Relaxed structures: GeBiInSe4

In GeBiInSe4, every Bi atom was replaced by Sc, Ga or Y. Each began in the structure of GeBiInSe4, and the atoms and the lattice relaxed within its symmetry.

GeBiInSe4 (I-4m2), unstable to distortion according to a learned potential, relaxed in PBE (CP2K):
{"group": "I-4m2", "cell": {"a": 5.813, "c": 11.231}, "sites": [["Bi", "2d", 0, 0.5, 0.75], ["Ge", "2a", 0, 0, 0], ["In", "2b", 0, 0, 0.5], ["Se", "4e", 0, 0, 0.2522], ["Se", "4f", 0, 0.5, 0.0097]]}

GeScInSe4 (I-4m2), unstable to distortion according to a learned potential, relaxed in PBE (CP2K):
{"group": "I-4m2", "cell": {"a": 5.585, "c": 11.223}, "sites": [["Ge", "2a", 0, 0, 0], ["In", "2b", 0, 0, 0.5], ["Sc", "2d", 0, 0.5, 0.75], ["Se", "4e", 0, 0, 0.2469], ["Se", "4f", 0, 0.5, 0.5092]]}

GeGaInSe4 (I-4m2), unstable to distortion according to a learned potential, relaxed in PBEsol (GPAW):
{"group": "I-4m2", "cell": {"a": 5.48, "c": 10.64}, "sites": [["Ga", "2d", 0, 0.5, 0.75], ["Ge", "2a", 0, 0, 0], ["In", "2b", 0, 0, 0.5], ["Se", "4e", 0, 0, 0.2471], ["Se", "4f", 0, 0.5, 0.5108]]}

GeGaInSe4 (I-4m2), unstable to distortion according to a learned potential, relaxed in PBE (CP2K):
{"group": "I-4m2", "cell": {"a": 5.644, "c": 10.841}, "sites": [["Ga", "2d", 0, 0.5, 0.75], ["Ge", "2a", 0, 0, 0], ["In", "2b", 0, 0, 0.5], ["Se", "4e", 0, 0, 0.2485], ["Se", "4f", 0, 0.5, 0.5159]]}

GeYInSe4 (I-4m2), unstable to distortion according to a learned potential, relaxed in PBE (CP2K):
{"group": "I-4m2", "cell": {"a": 5.706, "c": 11.326}, "sites": [["Ge", "2a", 0, 0, 0], ["In", "2b", 0, 0, 0.5], ["Se", "4e", 0, 0, 0.248], ["Se", "4f", 0, 0.5, 0.0032], ["Y", "2d", 0, 0.5, 0.75]]}

GeYInSe4 (I-4m2), held on the lattice of GeBiInSe4, relaxed in PBEsol (GPAW):
{"group": "I-4m2", "cell": {"a": 5.68, "c": 10.987}, "sites": [["Ge", "2a", 0, 0, 0], ["In", "2b", 0, 0, 0.5], ["Se", "4e", 0, 0, 0.2476], ["Se", "4f", 0, 0.5, 0.0077], ["Y", "2d", 0, 0.5, 0.75]]}

GeYInSe4 (I-4m2), held on the lattice of GeBiInSe4, relaxed in PBE (CP2K):
{"group": "I-4m2", "cell": {"a": 5.814, "c": 11.23}, "sites": [["Ge", "2a", 0, 0, 0], ["In", "2b", 0, 0, 0.5], ["Se", "4e", 0, 0, 0.2487], ["Se", "4f", 0, 0.5, 0.0038], ["Y", "2d", 0, 0.5, 0.75]]}
